Relaxed structures: Sr2ZrRuO6

In Sr2ZrRuO6, every Zr atom was replaced by Ti, Hf or Pb. Each began in the structure of Sr2ZrRuO6, and the atoms and the lattice relaxed within its symmetry.

Sr2PbRuO6 (I4/m), spin-polarized, unstable to distortion according to a learned potential, relaxed in PBE (VASP):
{"group": "I4/m", "cell": {"a": 5.797, "c": 8.621}, "sites": [["O", "4e", 0, 0, 0.2693], ["O", "8h", 0.1513, 0.3033, 0.5], ["Pb", "2a", 0, 0, 0], ["Ru", "2b", 0, 0, 0.5], ["Sr", "4d", 0, 0.5, 0.25]]}

Sr2TiRuO6 (I4/m), held on the lattice of Sr2ZrRuO6, spin-polarized, relaxed in PBE (VASP):
{"group": "I4/m", "cell": {"a": 5.704, "c": 8.169}, "sites": [["O", "4e", 0, 0, 0.2493], ["O", "8h", 0.2305, 0.7333, 0], ["Ru", "2b", 0, 0, 0.5], ["Sr", "4d", 0, 0.5, 0.25], ["Ti", "2a", 0, 0, 0]]}
